Relaxed structures: CrAsTe

Films of CrAsTe with (001) faces were cut to different thicknesses. Each has the bulk's composition, and bare surfaces. Indices refer to the conventional cell of the ordered crystal (P213). The in-plane lattice was held at the bulk's, and all atoms relaxed.

The (001) surface of CrAsTe (P213), 6.3 Å film, spin-polarized, relaxed in PBEsol:
12
Lattice="6.2731 0 0 0 6.2731 0 0 0 17.6595" pbc="T T F"
Te 0.81 3.461 6.719
Te 5.602 0.391 7.066
As 3.66 2.147 7.139
Cr 4.724 4.279 7.6
As 2.446 5.257 7.806
Cr 1.578 1.32 8.216
Cr 4.714 1.816 9.443
As 5.582 4.152 9.853
Cr 1.588 5.131 10.059
As 0.524 0.989 10.52
Te 2.465 2.746 10.593
Te 3.947 5.949 10.94

The (001) surface of CrAsTe (P213), 9.4 Å film, spin-polarized, relaxed in PBEsol:
18
Lattice="6.2731 0 0 0 6.2731 0 0 0 20.796" pbc="T T F"
Te 0.611 3.895 6.475
As 3.658 2.464 6.654
Cr 1.558 1.504 7.33
Cr 4.527 4.553 7.545
Te 5.32 0.819 7.908
As 2.193 5.429 7.954
Te 2.339 2.327 9.669
As 5.505 3.917 9.677
Cr 1.463 4.792 10.308
Cr 4.811 1.656 10.488
As 0.768 0.781 11.119
Te 3.934 5.463 11.127
As 4.08 2.293 12.842
Te 0.953 3.955 12.888
Cr 1.746 1.417 13.251
Cr 4.715 4.64 13.466
As 2.615 5.6 14.142
Te 5.662 0.758 14.321

The (001) surface of CrAsTe (P213), 12.5 Å film, spin-polarized, relaxed in PBEsol:
24
Lattice="6.2731 0 0 0 6.2731 0 0 0 23.9326" pbc="T T F"
Te 0.698 3.911 6.472
As 3.746 2.459 6.65
Cr 1.639 1.52 7.323
Cr 4.609 4.564 7.519
Te 5.404 0.825 7.92
As 2.285 5.45 7.942
Te 2.398 2.339 9.671
As 5.56 3.937 9.681
Cr 1.537 4.831 10.281
Cr 4.88 1.646 10.482
As 0.873 0.809 11.18
Te 4.01 5.46 11.165
As 4.01 2.327 12.752
Te 0.873 3.95 12.768
Cr 1.744 1.49 13.451
Cr 4.673 4.578 13.652
Te 5.535 0.797 14.261
As 2.423 5.473 14.251
Te 2.268 2.311 16.012
As 5.421 3.96 15.99
Cr 1.472 4.846 16.413
Cr 4.775 1.617 16.609
As 0.609 0.677 17.282
Te 3.835 5.498 17.461
